SrCo3O4 (Pm-3m)

This crystal was modelled from EuO (Fm-3m) by replacing 25% of the Eu by Ba in an ordered pattern, then replacing Ba by Sr, then replacing Eu by Co.

Method
The geometry is from PBE (our DFT code, 420 eV cutoff) under symmetry constraints. Values from the machine-learned potential PET-OMat-S and r2SCAN+rVV10 (our DFT code) follow a separate relaxation.

Computing times, on virtual CPUs of a shared Intel Xeon (Granite Rapids) server
Method | k-points | One run
PBE (our DFT code) | 8×8×8 | 33 s on 1 CPU
r2SCAN+rVV10 (our DFT code) | 8×8×8 | 2 min on 1 CPU
HSE06 (our DFT code) | 4×4×4 | 2.2 min on 2 CPUs
PET-OMat-S | n/a | under 1 s on 1 CPU
One run is the wall time to compute the 8-atom cell from scratch, at fixed geometry with those k-points, plus any analysis of its bands, orbitals and charges, which differs between methods.

A machine-learned potential finds that this structure, once disturbed, distorts and gains at least 225 meV per atom. The spins were started parallel, and another order may lie lower.

Structure
data_SrCo3O4
_symmetry_space_group_name_H-M 'Pm-3m'
_symmetry_Int_Tables_number 221
_cell_length_a 4.549
_cell_length_b 4.549
_cell_length_c 4.549
_cell_angle_alpha 90
_cell_angle_beta 90
_cell_angle_gamma 90
loop_
_atom_site_label
_atom_site_fract_x
_atom_site_fract_y
_atom_site_fract_z
O1 0.5 0.5 0.5
O2 0 0 0.5
Sr1 0 0 0
Co1 0 0.5 0.5

Sr has 6 O at 2.27 Å; Co has 6 O at 2.27 Å.

Properties
Property | Method and value
Formation energy (eV/atom) | PBE gives −0.755, r2SCAN+rVV10 gives −1.140
Spin moment per atom (μB) | PBE gives 1.12, r2SCAN+rVV10 gives 1.12
Volume per atom (Å³) | PBE gives 11.77, PET-OMat-S gives 12.12, r2SCAN+rVV10 gives 11.34
Bulk modulus (GPa) | PET-OMat-S gives 131
Shear modulus (GPa) | PET-OMat-S gives 64
Debye temperature from elasticity (K) | PET-OMat-S gives 489
Highest TO phonon at Γ (cm⁻¹) | PET-OMat-S gives 577

It has no band gap in PBE.

Stability
At 0 K, PBE in the program VASP finds it unstable, with imaginary vibration at the zone centre (down to 215i cm⁻¹).